Relaxed structures: Al4P3Sb

In Al4P3Sb, one Al atom in 16 (site 1 of 4) was replaced by Ga, Ge or Pb. All runs used one cell of 32 atoms, in which the atoms and the lattice relaxed.

Ga substituting for Al (site 1 of 4) in Al4P3Sb (P1), 1 in 16, relaxed in r2SCAN (VASP):
32
Lattice="-6.6158 -5.9786 -0.0023 -5.4157 1.9933 -6.8129 1.2019 -7.9729 -6.8114" pbc="T T T"
Ga -4.269 -5.98 -13.502
P -10.231 -9.969 -12.359
Al -7.875 -9.966 -11.924
P -7.263 -7.972 -10.701
Al -4.909 -7.969 -10.407
Al -4.908 -3.99 -10.406
Sb -4.192 -9.962 -8.93
Sb -4.193 -5.98 -8.927
Sb -4.194 -1.995 -8.93
Al -8.219 -7.972 -8.48
Al -1.602 -5.98 -8.478
Al -8.215 -3.986 -8.477
P -7.795 -9.965 -7.175
P -1.174 -7.973 -7.178
P -7.796 -5.98 -7.173
P -7.796 -1.992 -7.174
Al -5.481 -9.969 -6.666
Al -5.482 -5.98 -6.665
Al -5.481 -1.989 -6.666
P -4.811 -7.974 -5.547
P -4.815 -3.985 -5.546
P -4.816 0.004 -5.545
Al -2.452 -7.973 -5.112
Al -9.076 -5.977 -5.112
Al -2.457 -3.987 -5.109
P -1.847 -5.98 -3.887
P -8.465 -3.984 -3.889
P -1.849 -1.993 -3.888
Al -6.11 -7.976 -3.595
Al -6.111 -3.98 -3.593
Sb -5.388 -5.979 -2.128
Al -2.803 -1.992 -1.667

Ga substituting for Al (site 1 of 4) in Al4P3Sb (P1), 1 in 16, relaxed in PBEsol (VASP):
32
Lattice="-6.6076 -5.9722 -0.0027 -5.4095 1.9913 -6.8044 1.2006 -7.9652 -6.8032" pbc="T T T"
Ga -4.265 -5.974 -13.485
P -10.218 -9.965 -12.35
Al -7.868 -9.956 -11.908
P -7.258 -7.965 -10.689
Al -4.904 -7.961 -10.397
Al -4.903 -3.986 -10.395
Sb -4.184 -9.951 -8.917
Sb -4.186 -5.975 -8.914
Sb -4.188 -1.993 -8.918
Al -8.204 -7.963 -8.469
Al -1.594 -5.975 -8.466
Al -8.2 -3.982 -8.465
P -7.789 -9.955 -7.165
P -1.169 -7.966 -7.166
P -7.79 -5.974 -7.162
P -7.79 -1.99 -7.163
Al -5.476 -9.96 -6.656
Al -5.477 -5.974 -6.654
Al -5.477 -1.985 -6.655
P -4.801 -7.967 -5.544
P -4.806 -3.981 -5.543
P -4.809 0.01 -5.544
Al -2.448 -7.965 -5.106
Al -9.068 -5.97 -5.104
Al -2.455 -3.983 -5.102
P -1.848 -5.974 -3.883
P -8.457 -3.98 -3.885
P -1.85 -1.991 -3.885
Al -6.103 -7.967 -3.594
Al -6.104 -3.976 -3.591
Sb -5.38 -5.972 -2.123
Al -2.794 -1.99 -1.664

Ge substituting for Al (site 1 of 4) in Al4P3Sb (P1), 1 in 16, relaxed in r2SCAN (VASP):
32
Lattice="-6.6096 -6.0094 -0.0173 -5.4286 2.0062 -6.8005 1.1895 -8.0189 -6.7854" pbc="T T T"
Ge -4.307 -6.01 -13.422
P -10.24 -9.964 -12.339
Al -7.883 -10.01 -11.908
P -7.268 -8.015 -10.686
Al -4.919 -8.013 -10.373
Al -4.941 -4.01 -10.374
Sb -4.194 -10.013 -8.909
Sb -4.204 -6.009 -8.911
Sb -4.196 -2.017 -8.913
Al -8.218 -8.017 -8.468
Al -1.611 -5.994 -8.464
Al -8.219 -4.01 -8.444
P -7.798 -10.014 -7.171
P -1.222 -8.013 -7.189
P -7.804 -6.017 -7.176
P -7.798 -2.002 -7.173
Al -5.486 -9.988 -6.652
Al -5.483 -2.034 -6.655
Al -5.495 -6.011 -6.645
P -4.82 -7.999 -5.527
P -4.829 -4.024 -5.527
P -4.81 -0.05 -5.54
Al -2.468 -8.02 -5.088
Al -9.068 -6.017 -5.121
Al -2.472 -4.01 -5.1
P -1.867 -6.016 -3.88
P -8.479 -4.003 -3.914
P -1.855 -2.009 -3.889
Al -6.123 -8.034 -3.581
Al -6.138 -3.985 -3.584
Sb -5.391 -6.006 -2.136
Al -2.791 -2.015 -1.676

Ge substituting for Al (site 1 of 4) in Al4P3Sb (P1), 1 in 16, relaxed in PBEsol (VASP):
32
Lattice="-6.5856 -5.992 -0.0177 -5.4007 1.9911 -6.7983 1.1889 -8.0001 -6.7998" pbc="T T T"
Ge -4.248 -6.005 -13.477
P -10.213 -9.987 -12.352
Al -7.853 -10.002 -11.916
P -7.257 -8.013 -10.694
Al -4.913 -7.994 -10.383
Al -4.918 -4.02 -10.371
Sb -4.159 -9.982 -8.914
Sb -4.177 -6.012 -8.9
Sb -4.181 -2.02 -8.911
Al -8.179 -8 -8.47
Al -1.581 -5.984 -8.465
Al -8.163 -4.008 -8.444
P -7.775 -9.994 -7.177
P -1.174 -7.999 -7.18
P -7.776 -6.008 -7.174
P -7.779 -2.007 -7.167
Al -5.468 -9.972 -6.662
Al -5.471 -2.02 -6.651
Al -5.469 -5.997 -6.639
P -4.784 -7.99 -5.548
P -4.8 -4.006 -5.533
P -4.809 -0.017 -5.544
Al -2.443 -8 -5.09
Al -9.034 -5.992 -5.123
Al -2.456 -4.005 -5.105
P -1.863 -6.002 -3.882
P -8.447 -3.996 -3.906
P -1.86 -2.004 -3.901
Al -6.104 -8.027 -3.613
Al -6.107 -3.958 -3.594
Sb -5.357 -5.999 -2.177
Al -2.754 -2.01 -1.673

Pb substituting for Al (site 1 of 4) in Al4P3Sb (P1), 1 in 16, relaxed in r2SCAN (VASP):
32
Lattice="-6.6683 -6.0555 -0.0251 -5.4849 2.0219 -6.856 1.1892 -8.0769 -6.8292" pbc="T T T"
Pb -4.386 -6.055 -13.452
P -10.258 -9.815 -12.303
Al -7.919 -10.043 -11.977
P -7.302 -8.039 -10.764
Al -4.951 -8.098 -10.399
Al -4.992 -3.974 -10.429
Sb -4.299 -10.147 -8.967
Sb -4.28 -6.019 -9.015
Sb -4.233 -2 -8.941
Al -1.692 -6.017 -8.555
Al -8.294 -8.072 -8.545
Al -8.28 -4.036 -8.544
P -1.495 -8.073 -7.321
P -7.876 -10.089 -7.24
P -7.874 -6.057 -7.242
P -7.866 -2.017 -7.238
Al -5.554 -10.02 -6.697
Al -5.55 -6.056 -6.722
Al -5.54 -2.093 -6.7
P -4.896 -8.038 -5.582
P -4.874 -4.078 -5.597
P -4.776 -0.272 -5.444
Al -2.532 -8.071 -5.142
Al -9.111 -6.108 -5.148
Al -2.5 -4.042 -5.148
P -8.569 -4.039 -3.967
P -1.86 -6.052 -3.936
P -1.85 -2.055 -3.898
Al -6.21 -4.03 -3.663
Al -6.17 -8.115 -3.618
Sb -5.363 -6.051 -2.285
Al -2.887 -2.057 -1.715

Pb substituting for Al (site 1 of 4) in Al4P3Sb (P1), 1 in 16, relaxed in PBEsol (VASP):
32
Lattice="-6.6576 -6.0453 -0.0283 -5.4802 2.0194 -6.8431 1.1853 -8.0647 -6.8134" pbc="T T T"
Pb -4.398 -6.046 -13.419
P -10.246 -9.813 -12.29
Al -7.909 -10.03 -11.955
P -7.295 -8.027 -10.747
Al -4.946 -8.079 -10.378
Al -4.996 -3.971 -10.41
Sb -4.272 -6.005 -8.989
Sb -4.291 -10.129 -8.947
Sb -4.221 -2.002 -8.924
Al -8.273 -8.06 -8.53
Al -1.683 -6.002 -8.536
Al -8.264 -4.03 -8.526
P -1.498 -8.059 -7.307
P -7.869 -10.072 -7.224
P -7.867 -6.048 -7.232
P -7.86 -2.013 -7.228
Al -5.55 -10.004 -6.682
Al -5.548 -6.047 -6.703
Al -5.537 -2.089 -6.69
P -4.887 -8.025 -5.569
P -4.867 -4.071 -5.586
P -4.771 -0.259 -5.445
Al -2.531 -8.061 -5.127
Al -9.097 -6.094 -5.144
Al -2.503 -4.032 -5.137
P -8.561 -4.033 -3.967
P -1.867 -6.044 -3.931
P -1.853 -2.05 -3.895
Al -6.207 -4.022 -3.657
Al -6.163 -8.103 -3.607
Sb -5.355 -6.039 -2.272
Al -2.877 -2.056 -1.714
